Sc4SnSiS2 (I-4m2)

Sc4SnSiS2 was built from Y2SiS (I41/amd) by replacing 50% of the Si by Sn in an ordered pattern, then replacing Y by Sc.

Structure relaxed by PBEsol in a DFT program. Relaxed separately: the hybrid HSE06, the machine-learned potential SevenNet-0 and r2SCAN.

Computing times, on virtual CPUs of a shared AMD EPYC server
Method | k-points | One run
PBEsol | 9×9×9 | 50 s on 2 CPUs
r2SCAN | 9×9×9 | 35 s on 2 CPUs
HSE06 | 7×7×7 | 1.9 min on 16 CPUs
SevenNet-0 | n/a | under 1 s on 1 CPU
One run is the wall time to compute the 8-atom cell from scratch, at fixed geometry with those k-points, plus any analysis of its bands, orbitals and charges, which differs between methods.

The formation energy's elemental references include the S8 molecule. HSE06 tends to make a metal's bands too wide and its moments too large, so a GGA is often nearer to measurement. The density of states is a broadened average over interpolated bands, and can be 20% or more from the value at the Fermi level itself.

Tetragonal, I-4m2 (No. 119), with a = 5.424 Å, c = 10.704 Å
Sn 2d (1/2, 0, 1/4)
Si 2b (0, 0, 1/2)
S 2a (0, 0, 0), 2c (0, 1/2, 1/4)
Sc 4e (0, 0, 0.2472), 4f (0, 1/2, 0.0127)

Property | Method and value
Formation energy (eV/atom) | PBEsol gives −1.272, HSE06 gives −1.332, SevenNet-0 gives −1.244, r2SCAN gives −1.372
Volume per atom (Å³) | PBEsol gives 19.68, HSE06 gives 20.42, SevenNet-0 gives 20.73, r2SCAN gives 20.52
Bulk modulus (GPa) | r2SCAN gives 83
Density of states at E_F (states/eV per atom) | PBEsol gives 0.26, HSE06 gives 0.14, r2SCAN gives 0.19
Shear modulus (GPa) | r2SCAN gives 49
Debye temperature from elasticity (K) | r2SCAN gives 427
Highest phonon at Γ (cm⁻¹) | SevenNet-0 gives 293, r2SCAN gives 316

It has no band gap in PBEsol, and the states at the Fermi level are mainly Sc d. It has none in HSE06 either.

At 0 K, r2SCAN finds no imaginary vibration at the zone centre, though SevenNet-0 finds it unstable against strain.